Relaxed structures: Na2TlNbO4

Biaxial strain was applied to Na2TlNbO4 in the (001) plane. Positive strain is tensile. Indices refer to the conventional cell of the ordered crystal (I-42m). The atoms and the rest of the lattice relaxed, so that the only stress is the imposed one.

Na2TlNbO4 (I-42m), relaxed in AM05 (VASP):
{"group": "I-42m", "cell": {"a": 5.89, "c": 7.844}, "sites": [["Na", "4d", 0, 0.5, 0.25], ["Nb", "2b", 0, 0, 0.5], ["O", "8i", 0.1853, 0.1853, 0.3646], ["Tl", "2a", 0, 0, 0]]}

Na2TlNbO4 (I-42m), relaxed in GAM (VASP):
{"group": "I-42m", "cell": {"a": 5.902, "c": 8.192}, "sites": [["Na", "4d", 0, 0.5, 0.25], ["Nb", "2b", 0, 0, 0.5], ["O", "8i", 0.1821, 0.1821, 0.3702], ["Tl", "2a", 0, 0, 0]]}

Na2TlNbO4 (I-42m), relaxed in r2SCAN+D3(BJ) (our DFT code):
{"group": "I-42m", "cell": {"a": 5.868, "c": 7.504}, "sites": [["Na", "4d", 0, 0.5, 0.25], ["Nb", "2b", 0, 0, 0.5], ["O", "8i", 0.1836, 0.1836, 0.3589], ["Tl", "2a", 0, 0, 0]]}

Na2TlNbO4 (I-42m), -1% biaxial strain in the (001) plane, relaxed in r2SCAN (our DFT code):
{"group": "I-42m", "cell": {"a": 5.826, "c": 7.764}, "sites": [["Na", "4d", 0, 0.5, 0.25], ["Nb", "2b", 0, 0, 0.5], ["O", "8i", 0.1847, 0.1847, 0.3632], ["Tl", "2a", 0, 0, 0]]}

Na2TlNbO4 (I-42m), -1% biaxial strain in the (001) plane, relaxed in PBEsol (our DFT code):
{"group": "I-42m", "cell": {"a": 5.823, "c": 7.706}, "sites": [["Na", "4d", 0, 0.5, 0.25], ["Nb", "2b", 0, 0, 0.5], ["O", "8i", 0.1853, 0.1853, 0.3632], ["Tl", "2a", 0, 0, 0]]}

Na2TlNbO4 (I-42m), -1% biaxial strain in the (001) plane, relaxed in GAM (VASP):
{"group": "I-42m", "cell": {"a": 5.843, "c": 8.373}, "sites": [["Na", "4d", 0, 0.5, 0.25], ["Nb", "2b", 0, 0, 0.5], ["O", "8i", 0.1836, 0.1836, 0.3726], ["Tl", "2a", 0, 0, 0]]}

Na2TlNbO4 (I-42m), -1% biaxial strain in the (001) plane, relaxed in r2SCAN+D3(BJ) (our DFT code):
{"group": "I-42m", "cell": {"a": 5.809, "c": 7.629}, "sites": [["Na", "4d", 0, 0.5, 0.25], ["Nb", "2b", 0, 0, 0.5], ["O", "8i", 0.1851, 0.1851, 0.3611], ["Tl", "2a", 0, 0, 0]]}

Na2TlNbO4 (I-42m), -1% biaxial strain in the (001) plane, relaxed in LDA (SIESTA):
{"group": "I-42m", "cell": {"a": 5.775, "c": 7.416}, "sites": [["Na", "4d", 0, 0.5, 0.25], ["Nb", "2b", 0, 0, 0.5], ["O", "8i", 0.1864, 0.1864, 0.3572], ["Tl", "2a", 0, 0, 0]]}

Na2TlNbO4 (I-42m), -2% biaxial strain in the (001) plane, relaxed in r2SCAN (our DFT code):
{"group": "I-42m", "cell": {"a": 5.767, "c": 7.933}, "sites": [["Na", "4d", 0, 0.5, 0.25], ["Nb", "2b", 0, 0, 0.5], ["O", "8i", 0.1862, 0.1862, 0.3658], ["Tl", "2a", 0, 0, 0]]}

Na2TlNbO4 (I-42m), -2% biaxial strain in the (001) plane, relaxed in PBEsol (our DFT code):
{"group": "I-42m", "cell": {"a": 5.764, "c": 7.891}, "sites": [["Na", "4d", 0, 0.5, 0.25], ["Nb", "2b", 0, 0, 0.5], ["O", "8i", 0.187, 0.187, 0.3663], ["Tl", "2a", 0, 0, 0]]}

Na2TlNbO4 (I-42m), -2% biaxial strain in the (001) plane, relaxed in GAM (VASP):
{"group": "I-42m", "cell": {"a": 5.784, "c": 8.567}, "sites": [["Na", "4d", 0, 0.5, 0.25], ["Nb", "2b", 0, 0, 0.5], ["O", "8i", 0.1849, 0.1849, 0.3749], ["Tl", "2a", 0, 0, 0]]}

Na2TlNbO4 (I-42m), -2% biaxial strain in the (001) plane, relaxed in r2SCAN+D3(BJ) (our DFT code):
{"group": "I-42m", "cell": {"a": 5.751, "c": 7.78}, "sites": [["Na", "4d", 0, 0.5, 0.25], ["Nb", "2b", 0, 0, 0.5], ["O", "8i", 0.1867, 0.1867, 0.3635], ["Tl", "2a", 0, 0, 0]]}

Na2TlNbO4 (I-42m), -2% biaxial strain in the (001) plane, relaxed in LDA (SIESTA):
{"group": "I-42m", "cell": {"a": 5.717, "c": 7.558}, "sites": [["Na", "4d", 0, 0.5, 0.25], ["Nb", "2b", 0, 0, 0.5], ["O", "8i", 0.188, 0.188, 0.3598], ["Tl", "2a", 0, 0, 0]]}

Na2TlNbO4 (I-42m), -3% biaxial strain in the (001) plane, relaxed in r2SCAN (our DFT code):
{"group": "I-42m", "cell": {"a": 5.709, "c": 8.132}, "sites": [["Na", "4d", 0, 0.5, 0.25], ["Nb", "2b", 0, 0, 0.5], ["O", "8i", 0.1877, 0.1877, 0.3686], ["Tl", "2a", 0, 0, 0]]}

Na2TlNbO4 (I-42m), -3% biaxial strain in the (001) plane, relaxed in PBEsol (our DFT code):
{"group": "I-42m", "cell": {"a": 5.705, "c": 8.113}, "sites": [["Na", "4d", 0, 0.5, 0.25], ["Nb", "2b", 0, 0, 0.5], ["O", "8i", 0.1885, 0.1885, 0.3695], ["Tl", "2a", 0, 0, 0]]}

Na2TlNbO4 (I-42m), -3% biaxial strain in the (001) plane, relaxed in AM05 (VASP):
{"group": "I-42m", "cell": {"a": 5.713, "c": 8.511}, "sites": [["Na", "4d", 0, 0.5, 0.25], ["Nb", "2b", 0, 0, 0.5], ["O", "8i", 0.1899, 0.1899, 0.3739], ["Tl", "2a", 0, 0, 0]]}

Na2TlNbO4 (I-42m), -3% biaxial strain in the (001) plane, relaxed in GAM (VASP):
{"group": "I-42m", "cell": {"a": 5.725, "c": 8.774}, "sites": [["Na", "4d", 0, 0.5, 0.25], ["Nb", "2b", 0, 0, 0.5], ["O", "8i", 0.1861, 0.1861, 0.377], ["Tl", "2a", 0, 0, 0]]}

Na2TlNbO4 (I-42m), -3% biaxial strain in the (001) plane, relaxed in r2SCAN+D3(BJ) (our DFT code):
{"group": "I-42m", "cell": {"a": 5.692, "c": 7.965}, "sites": [["Na", "4d", 0, 0.5, 0.25], ["Nb", "2b", 0, 0, 0.5], ["O", "8i", 0.1881, 0.1881, 0.3661], ["Tl", "2a", 0, 0, 0]]}

Na2TlNbO4 (I-42m), -3% biaxial strain in the (001) plane, relaxed in LDA (SIESTA):
{"group": "I-42m", "cell": {"a": 5.658, "c": 7.733}, "sites": [["Na", "4d", 0, 0.5, 0.25], ["Nb", "2b", 0, 0, 0.5], ["O", "8i", 0.1896, 0.1896, 0.3626], ["Tl", "2a", 0, 0, 0]]}

Na2TlNbO4 (I-42m), -3% biaxial strain in the (001) plane, other dimensions held, relaxed in r2SCAN (our DFT code):
{"group": "I-42m", "cell": {"a": 5.709, "c": 7.625}, "sites": [["Na", "4d", 0, 0.5, 0.25], ["Nb", "2b", 0, 0, 0.5], ["O", "8i", 0.1877, 0.1877, 0.361], ["Tl", "2a", 0, 0, 0]]}

Na2TlNbO4 (I-42m), -3% biaxial strain in the (001) plane, other dimensions held, relaxed in PBEsol (our DFT code):
{"group": "I-42m", "cell": {"a": 5.705, "c": 7.557}, "sites": [["Na", "4d", 0, 0.5, 0.25], ["Nb", "2b", 0, 0, 0.5], ["O", "8i", 0.1884, 0.1884, 0.3609], ["Tl", "2a", 0, 0, 0]]}

Na2TlNbO4 (I-42m), -3% biaxial strain in the (001) plane, other dimensions held, relaxed in GAM (VASP):
{"group": "I-42m", "cell": {"a": 5.725, "c": 8.193}, "sites": [["Na", "4d", 0, 0.5, 0.25], ["Nb", "2b", 0, 0, 0.5], ["O", "8i", 0.1863, 0.1863, 0.3699], ["Tl", "2a", 0, 0, 0]]}

Na2TlNbO4 (I-42m), -3% biaxial strain in the (001) plane, other dimensions held, relaxed in r2SCAN+D3(BJ) (our DFT code):
{"group": "I-42m", "cell": {"a": 5.692, "c": 7.504}, "sites": [["Na", "4d", 0, 0.5, 0.25], ["Nb", "2b", 0, 0, 0.5], ["O", "8i", 0.1882, 0.1882, 0.3592], ["Tl", "2a", 0, 0, 0]]}

Na2TlNbO4 (I-42m), -3% biaxial strain in the (001) plane, other dimensions held, relaxed in LDA (SIESTA):
{"group": "I-42m", "cell": {"a": 5.658, "c": 7.302}, "sites": [["Na", "4d", 0, 0.5, 0.25], ["Nb", "2b", 0, 0, 0.5], ["O", "8i", 0.1895, 0.1895, 0.3554], ["Tl", "2a", 0, 0, 0]]}
